ZrNb3Fe4P4 (Pm)

ZrNb3Fe4P4 was derived from ZrFeP (Pnma) by replacing 75% of the Zr by Nb in an ordered pattern.

Our DFT code relaxed the cell in r2SCAN, with our DFT code's soft PAW datasets, plane waves to 500 eV, Gaussian smearing of 0.1 eV. A copy was also relaxed with the hybrid HSE06 (our DFT code) and PBEsol (our DFT code).

Computing times, on virtual CPUs of a shared AMD EPYC server
Method | k-points | One run
r2SCAN (our DFT code) | 6×9×5 | 2.5 min on 1 CPU
PBEsol (our DFT code) | 6×9×5 | 1.7 min on 1 CPU
r2SCAN (our DFT code, second run) | 6×9×5 | 1.7 min on 1 CPU
mBEEF (VASP) | 6×9×5 | not given
HSE06 (our DFT code) | 6×9×5 | 98 s on 8 CPUs
One run is the wall time to compute the 12-atom cell from scratch, at fixed geometry with those k-points, plus any analysis of its bands, orbitals and charges, which differs between methods.

The properties listed below are for a state with no moment on Fe. The formation energy's elemental references include orthorhombic P. HSE06 tends to make a metal's bands too wide and its moments too large, so a GGA is often nearer to measurement. The density of states is a broadened average over interpolated bands, and can be 20% or more from the value at the Fermi level itself.

The crystal is monoclinic (Pm). Its primitive cell in fractional coordinates:
a, b, c = 6.17, 3.615, 6.922 Å; α, β, γ = 90°, 90.32°, 90°
P 0.7752 0.25 0.3884
P 0.2197 0.75 0.616
P 0.7198 0.75 0.8804
P 0.285 0.25 0.1114
Fe 0.6414 0.25 0.0593
Fe 0.3612 0.75 0.9357
Fe 0.8568 0.75 0.566
Fe 0.1421 0.25 0.4414
Nb 0.5167 0.25 0.6783
Nb 0.4807 0.75 0.3222
Nb 0.0182 0.25 0.8187
Zr 0.9833 0.75 0.1822

Formation energy (eV/atom): r2SCAN gives −0.831, HSE06 gives −0.626, PBEsol gives −1.076
Volume per atom (Å³): r2SCAN gives 12.87, HSE06 gives 12.63, PBEsol gives 12.68
Bulk modulus (GPa): r2SCAN gives 250, PBEsol gives 256
Density of states within 0.4 eV of E_F (states/eV per atom): r2SCAN gives 0.50, HSE06 gives 0.28, PBEsol gives 0.57
Shear modulus (GPa): r2SCAN gives 144, PBEsol gives 145

It has no band gap in r2SCAN, and the states at the Fermi level are mainly Fe d and Nb d. It has none in HSE06 either.

At 0 K, PBEsol finds no imaginary vibration at the zone centre.